CsFeF6 (R-3)

This crystal was modelled from KOsF6 (R-3) by replacing Os by Fe, then replacing K by Cs.

Structure relaxed by PBEsol in the program VASP. Also run on that structure: the hybrid HSE06 (VASP). Relaxed separately: the machine-learned potential PET-OMat-S and r2SCAN (VASP).

Computing times, on virtual CPUs of a shared Intel Xeon server
Method | k-points | One run
PBEsol (VASP) | 5×5×5 | 4.1 min on 1 CPU
r2SCAN (VASP) | 5×5×5 | 3.3 min on 4 CPUs
MS1 (VASP) | 5×5×5 | 2.6 min on 6 CPUs
RS-DDH (VASP) | 3×3×3 | 4.6 min on 8 CPUs
HSE06 (VASP) | 3×3×3 | 6.4 min on 8 CPUs
PET-OMat-S | n/a | 1.3 s on 1 CPU
One run is the wall time to compute the 8-atom cell from scratch, at fixed geometry with those k-points, plus any analysis of its bands, orbitals and charges, which differs between methods. One run of RS-DDH (VASP) leaves out the run for its permittivity. Semilocal runs correct the energies, forces and stresses of HSE06 (VASP) for a coarse k-mesh, and a single run's time leaves them out.

The HSE06 k-mesh is coarse, which can put its gap about 0.05 eV off. Bulk CsFeF6 was computed with parallel spins. At its relaxed geometry under PBEsol, one antiparallel start ends within 15 meV per magnetic atom, so the true order is left open.

The crystal is trigonal, R-3 (No. 148, hexagonal axes), with a = 7.799 Å, c = 7.732 Å. Its sites are F 18f (0.2117, 0.1184, 0.367); Cs 3a (0, 0, 0); Fe 3b (0, 0, 1/2). Fe has 6 F at 1.76 Å.

At 0 K, PBEsol finds no imaginary vibration at the zone centre, though PET-OMat-S finds a vibration that is very soft or unstable.

Property | PBEsol | HSE06 | PET-OMat-S | r2SCAN
Band gap (eV) | 1.58 | 3.58 | n/a | 2.27
Formation energy (eV/atom) | −2.172 | n/a | n/a | −2.361
Spin moment per atom (μB) | 0.37 | 0.38 | n/a | 0.37
Volume per atom (Å³) | 16.97 | n/a | 18.70 | 16.36
Bulk modulus (GPa) | 13 | n/a | 12 | 17
Harmonic-mean electron mass (m_e) | n/a | 2.580 | n/a | n/a
Harmonic-mean hole mass (m_e) | 5.51 | 5.80 | n/a | n/a
Shear modulus (GPa) | 6 | n/a | 6 | 6

In PBEsol the valence edge is mainly F p; the conduction edge is mainly Fe d and F p. In Quantum ESPRESSO, PBEsol gives a band gap of 1.71 eV. The hybrid RS-DDH in the program VASP disagrees on the band gap, giving 5.31 eV. PBEsol+DMFT in the program w2dynamics has no result, as its Monte Carlo chains stayed in different states.